Relaxed structures: Sr3TiFe2O9

In Sr3TiFe2O9, one Fe atom in 6 was replaced by Ni or Ru. All runs used one cell of 45 atoms, in which the atoms and the lattice relaxed.

Sr3TiFe2O9 (P-3m1), spin-polarized, relaxed in r2SCAN+rVV10:
{"group": "P-3m1", "cell": {"a": 5.438, "c": 6.656}, "sites": [["Fe", "2d", "1/3", "2/3", 0.1653], ["O", "3e", 0, 0.5, 0], ["O", "6i", 0.1679, 0.3358, 0.331], ["Sr", "1a", 0, 0, 0], ["Sr", "2d", "1/3", "2/3", 0.6684], ["Ti", "1b", 0, 0, 0.5]]}

Ni substituting for Fe in Sr3TiFe2O9 (P-3m1), 1 in 6, spin-polarized, relaxed in r2SCAN:
{"group": "R3", "cell": {"a": 9.428, "c": 19.972}, "sites": [["Fe", "3a", 0, 0, 0.3884], ["Fe", "3a", 0, 0, 0.7218], ["Fe", "9b", 0.003, 0.6684, 0.6116], ["Ni", "3a", 0, 0, 0.0544], ["O", "9b", 0.001, 0.1632, 0.4433], ["O", "9b", 0.0015, 0.8354, 0.3334], ["O", "9b", 0.0023, 0.1705, 0.1109], ["O", "9b", 0.0026, 0.505, 0.2235], ["O", "9b", 0.1599, 0.6676, 0.6644], ["O", "9b", 0.1642, 0.8293, 0.2245], ["O", "9b", 0.1653, 0.1649, 0.6678], ["O", "9b", 0.1663, 0.003, 0.778], ["O", "9b", 0.1671, 0.8326, 0.8896], ["Sr", "3a", 0, 0, 0.2228], ["Sr", "3a", 0, 0, 0.5563], ["Sr", "3a", 0, 0, 0.8897], ["Sr", "9b", 0.0001, 0.3341, 0.6663], ["Sr", "9b", 0.0002, 0.6668, 0.1101], ["Ti", "9b", 0.0048, 0.3377, 0.832]]}

Ni substituting for Fe in Sr3TiFe2O9 (P-3m1), 1 in 6, spin-polarized, relaxed in PBEsol:
{"group": "R3", "cell": {"a": 9.338, "c": 19.792}, "sites": [["Fe", "3a", 0, 0, 0.0549], ["Fe", "3a", 0, 0, 0.7211], ["Fe", "9b", 0.0015, 0.6674, 0.9458], ["Ni", "3a", 0, 0, 0.3875], ["O", "9b", 0.0001, 0.8344, 0.0006], ["O", "9b", 0.0005, 0.1625, 0.7764], ["O", "9b", 0.0009, 0.8351, 0.6668], ["O", "9b", 0.0015, 0.1692, 0.444], ["O", "9b", 0.0015, 0.5044, 0.5568], ["O", "9b", 0.1612, 0.6672, 0.9982], ["O", "9b", 0.164, 0.8295, 0.5577], ["O", "9b", 0.1645, 0.002, 0.1103], ["O", "9b", 0.1649, 0.8312, 0.2232], ["Sr", "3a", 0, 0, 0.2235], ["Sr", "3a", 0, 0, 0.5559], ["Sr", "3a", 0, 0, 0.8902], ["Sr", "9b", 0.0001, 0.3327, 0.3333], ["Sr", "9b", 0.0011, 0.6667, 0.11], ["Ti", "9b", 0.0002, 0.3313, 0.4993]]}

Ni substituting for Fe in Sr3TiFe2O9 (P-3m1), 1 in 6, spin-polarized, relaxed in r2SCAN+rVV10:
{"group": "R3", "cell": {"a": 9.399, "c": 19.91}, "sites": [["Fe", "3a", 0, 0, 0.3883], ["Fe", "3a", 0, 0, 0.7218], ["Fe", "9b", 0.003, 0.6683, 0.6118], ["Ni", "3a", 0, 0, 0.0544], ["O", "9b", 0.0009, 0.1634, 0.4434], ["O", "9b", 0.0015, 0.8353, 0.3334], ["O", "9b", 0.0021, 0.17, 0.1108], ["O", "9b", 0.0023, 0.5045, 0.2234], ["O", "9b", 0.1603, 0.6672, 0.6646], ["O", "9b", 0.1642, 0.8294, 0.2244], ["O", "9b", 0.1656, 0.1653, 0.6676], ["O", "9b", 0.1661, 0.0028, 0.7779], ["O", "9b", 0.1667, 0.8321, 0.8897], ["Sr", "3a", 0, 0, 0.2226], ["Sr", "3a", 0, 0, 0.5563], ["Sr", "3a", 0, 0, 0.8897], ["Sr", "9b", 0, 0.667, 0.1102], ["Sr", "9b", 0.0004, 0.3342, 0.6664], ["Ti", "9b", 0.0042, 0.3375, 0.8321]]}

Ru substituting for Fe in Sr3TiFe2O9 (P-3m1), 1 in 6, spin-polarized, relaxed in r2SCAN:
{"group": "R3", "cell": {"a": 9.505, "c": 20.168}, "sites": [["Fe", "3a", 0, 0, 0.0552], ["Fe", "3a", 0, 0, 0.7225], ["Fe", "9b", 0.0006, 0.6631, 0.2779], ["O", "9b", 0.0001, 0.4991, 0.8882], ["O", "9b", 0.0003, 0.5007, 0.5545], ["O", "9b", 0.0004, 0.1634, 0.7757], ["O", "9b", 0.0007, 0.1674, 0.4439], ["O", "9b", 0.0013, 0.8385, 0.6675], ["O", "9b", 0.1626, 0.1616, 0.001], ["O", "9b", 0.1634, 0.0003, 0.1093], ["O", "9b", 0.165, 0.3343, 0.5551], ["O", "9b", 0.1669, 0.6673, 0.0005], ["Ru", "3a", 0, 0, 0.3889], ["Sr", "3a", 0, 0, 0.2219], ["Sr", "3a", 0, 0, 0.5581], ["Sr", "3a", 0, 0, 0.8894], ["Sr", "9b", 0.0007, 0.6639, 0.444], ["Sr", "9b", 0.0025, 0.3335, 0.6678], ["Ti", "9b", 0.0032, 0.335, 0.8361]]}

Ru substituting for Fe in Sr3TiFe2O9 (P-3m1), 1 in 6, spin-polarized, relaxed in PBEsol:
{"group": "R3", "cell": {"a": 9.383, "c": 19.9}, "sites": [["Fe", "3a", 0, 0, 0.3878], ["Fe", "3a", 0, 0, 0.72], ["Fe", "9b", 0.0009, 0.6639, 0.945], ["O", "9b", 0.0002, 0.5038, 0.8909], ["O", "9b", 0.0003, 0.1659, 0.7774], ["O", "9b", 0.0011, 0.833, 0.3329], ["O", "9b", 0.0017, 0.5034, 0.223], ["O", "9b", 0.0017, 0.1674, 0.111], ["O", "9b", 0.1629, 0.6689, 0.6651], ["O", "9b", 0.1652, 0.831, 0.8901], ["O", "9b", 0.1661, 0.0012, 0.4438], ["O", "9b", 0.167, 0.6683, 0.3329], ["Ru", "3a", 0, 0, 0.0542], ["Sr", "3a", 0, 0, 0.2246], ["Sr", "3a", 0, 0, 0.5561], ["Sr", "3a", 0, 0, 0.8881], ["Sr", "9b", 0.0005, 0.664, 0.1106], ["Sr", "9b", 0.0029, 0.3334, 0.3332], ["Ti", "9b", 0.0039, 0.3347, 0.5006]]}

Ru substituting for Fe in Sr3TiFe2O9 (P-3m1), 1 in 6, spin-polarized, relaxed in r2SCAN+rVV10:
{"group": "R3", "cell": {"a": 9.476, "c": 20.105}, "sites": [["Fe", "3a", 0, 0, 0.0551], ["Fe", "3a", 0, 0, 0.7225], ["Fe", "9b", 0.0007, 0.6631, 0.2779], ["O", "9b", 0, 0.4993, 0.8883], ["O", "9b", 0.0002, 0.5008, 0.5547], ["O", "9b", 0.0003, 0.1636, 0.7758], ["O", "9b", 0.0006, 0.1674, 0.444], ["O", "9b", 0.0014, 0.8384, 0.6675], ["O", "9b", 0.1628, 0.1618, 0.001], ["O", "9b", 0.1634, 0.0002, 0.1093], ["O", "9b", 0.1651, 0.3343, 0.5551], ["O", "9b", 0.1666, 0.6671, 0.0004], ["Ru", "3a", 0, 0, 0.3889], ["Sr", "3a", 0, 0, 0.222], ["Sr", "3a", 0, 0, 0.558], ["Sr", "3a", 0, 0, 0.8894], ["Sr", "9b", 0.0007, 0.6641, 0.4441], ["Sr", "9b", 0.0024, 0.3335, 0.6675], ["Ti", "9b", 0.0034, 0.335, 0.8359]]}
